Relaxed structures: LaC2

In LaC2, one C atom in 16 was replaced by B or N. All runs used one cell of 24 atoms, in which the atoms and the lattice relaxed.

B substituting for C in LaC2 (I4/mmm), 1 in 16, relaxed in r2SCAN (VASP):
{"group": "I4mm", "cell": {"a": 7.924, "c": 13.233}, "sites": [["B", "2a", 0, 0, 0.8043], ["C", "2a", 0, 0, 0.2066], ["C", "2a", 0, 0, 0.3035], ["C", "2a", 0, 0, 0.6985], ["C", "4b", 0, 0.5, 0.1993], ["C", "4b", 0, 0.5, 0.2966], ["C", "8c", 0.2486, 0.2486, 0.0477], ["C", "8c", 0.2493, 0.2493, 0.4504], ["La", "2a", 0, 0, 0.0082], ["La", "2a", 0, 0, 0.504], ["La", "4b", 0, 0.5, 0.4976], ["La", "8c", 0.2475, 0.2475, 0.7489]]}

B substituting for C in LaC2 (I4/mmm), 1 in 16, relaxed in PBEsol (Quantum ESPRESSO):
{"group": "I4mm", "cell": {"a": 7.801, "c": 13.149}, "sites": [["B", "2a", 0, 0, 0.8061], ["C", "2a", 0, 0, 0.2068], ["C", "2a", 0, 0, 0.305], ["C", "2a", 0, 0, 0.6991], ["C", "4b", 0, 0.5, 0.1983], ["C", "4b", 0, 0.5, 0.2968], ["C", "8c", 0.2482, 0.2482, 0.048], ["C", "8c", 0.2495, 0.2495, 0.4495], ["La", "2a", 0, 0, 0.0103], ["La", "2a", 0, 0, 0.5038], ["La", "4b", 0, 0.5, 0.4973], ["La", "8c", 0.248, 0.248, 0.7486]]}

N substituting for C in LaC2 (I4/mmm), 1 in 16, relaxed in r2SCAN (VASP):
{"group": "I4mm", "cell": {"a": 7.878, "c": 13.084}, "sites": [["C", "2a", 0, 0, 0.1987], ["C", "2a", 0, 0, 0.2969], ["C", "2a", 0, 0, 0.7008], ["C", "4b", 0, 0.5, 0.2014], ["C", "4b", 0, 0.5, 0.3], ["C", "8c", 0.2493, 0.2493, 0.0495], ["C", "8c", 0.2494, 0.2494, 0.951], ["La", "2a", 0, 0, 0.5047], ["La", "2a", 0, 0, 0.9947], ["La", "4b", 0, 0.5, 0.0009], ["La", "8c", 0.2469, 0.2469, 0.7498], ["N", "2a", 0, 0, 0.7983]]}

N substituting for C in LaC2 (I4/mmm), 1 in 16, relaxed in PBEsol (Quantum ESPRESSO):
{"group": "I4mm", "cell": {"a": 7.758, "c": 13.004}, "sites": [["C", "2a", 0, 0, 0.1977], ["C", "2a", 0, 0, 0.2974], ["C", "2a", 0, 0, 0.7003], ["C", "4b", 0, 0.5, 0.2011], ["C", "4b", 0, 0.5, 0.3008], ["C", "8c", 0.2494, 0.2494, 0.0502], ["C", "8c", 0.2497, 0.2497, 0.9504], ["La", "2a", 0, 0, 0.5026], ["La", "2a", 0, 0, 0.9957], ["La", "4b", 0, 0.5, 0.0012], ["La", "8c", 0.2488, 0.2488, 0.75], ["N", "2a", 0, 0, 0.7979]]}
